Relaxed structures: Mg2V2O7

In Mg2V2O7, every V atom was replaced by P, As or Sb. Each began in the structure of Mg2V2O7, and the atoms and the lattice relaxed within its symmetry.

Mg2V2O7 (P-1), relaxed in PBEsol (VASP):
{"group": "P-1", "cell": {"a": 4.943, "b": 5.412, "c": 10.555, "alpha": 101.18, "beta": 102.35, "gamma": 98.61}, "sites": [["Mg", "2i", 0.0134, 0.2894, 0.0842], ["Mg", "2i", 0.0741, 0.2872, 0.5834], ["O", "2i", 0.1276, 0.4601, 0.7853], ["O", "2i", 0.1909, 0.0777, 0.9329], ["O", "2i", 0.2112, 0.0532, 0.439], ["O", "2i", 0.2627, 0.6149, 0.5401], ["O", "2i", 0.2926, 0.5778, 0.042], ["O", "2i", 0.3189, 0.2608, 0.2338], ["O", "2i", 0.3989, 0.1227, 0.7114], ["V", "2i", 0.3551, 0.2949, 0.8653], ["V", "2i", 0.4643, 0.1493, 0.36]]}

Mg2Sb2O7 (P-1), relaxed in r2SCAN (VASP) (doubtful):
{"group": "P-1", "cell": {"a": 5.245, "b": 5.306, "c": 10.143, "alpha": 102.16, "beta": 90.76, "gamma": 101.81}, "sites": [["Mg", "2i", 0.0467, 0.7624, 0.9115], ["Mg", "2i", 0.0469, 0.7625, 0.4114], ["O", "2i", 0.1093, 0.1369, 0.4107], ["O", "2i", 0.1095, 0.1365, 0.9105], ["O", "2i", 0.2583, 0.4537, 0.7118], ["O", "2i", 0.2585, 0.4531, 0.2117], ["O", "2i", 0.3533, 0.6545, 0.9787], ["O", "2i", 0.3535, 0.6546, 0.4786], ["O", "2i", 0.4992, 0.9993, 0.2503], ["Sb", "2i", 0.4281, 0.3211, 0.3564], ["Sb", "2i", 0.4281, 0.3213, 0.8564]]}

Mg2As2O7 (P-1), held on the lattice of Mg2V2O7, relaxed in PBEsol (VASP):
{"group": "P-1", "cell": {"a": 4.943, "b": 5.412, "c": 10.556, "alpha": 101.17, "beta": 102.35, "gamma": 98.61}, "sites": [["As", "2i", 0.3704, 0.2693, 0.8602], ["As", "2i", 0.452, 0.1719, 0.3597], ["Mg", "2i", 0.0051, 0.2902, 0.0872], ["Mg", "2i", 0.0716, 0.2867, 0.5828], ["O", "2i", 0.1504, 0.4435, 0.7853], ["O", "2i", 0.2015, 0.0763, 0.939], ["O", "2i", 0.2099, 0.0555, 0.4372], ["O", "2i", 0.2611, 0.6147, 0.5364], ["O", "2i", 0.2887, 0.5992, 0.0528], ["O", "2i", 0.316, 0.295, 0.235], ["O", "2i", 0.3997, 0.0983, 0.701]]}

Mg2As2O7 (P-1), held on the lattice of Mg2V2O7, relaxed in r2SCAN (VASP):
{"group": "P-1", "cell": {"a": 4.941, "b": 5.394, "c": 10.54, "alpha": 101.22, "beta": 102.18, "gamma": 98.61}, "sites": [["As", "2i", 0.3747, 0.2626, 0.8582], ["As", "2i", 0.4488, 0.1761, 0.3601], ["Mg", "2i", 0.0035, 0.2926, 0.0869], ["Mg", "2i", 0.067, 0.2866, 0.5824], ["O", "2i", 0.1586, 0.4401, 0.786], ["O", "2i", 0.2045, 0.0752, 0.9381], ["O", "2i", 0.2106, 0.0571, 0.4377], ["O", "2i", 0.264, 0.6137, 0.5374], ["O", "2i", 0.2884, 0.6054, 0.0559], ["O", "2i", 0.3066, 0.2983, 0.2375], ["O", "2i", 0.4025, 0.0893, 0.7014]]}
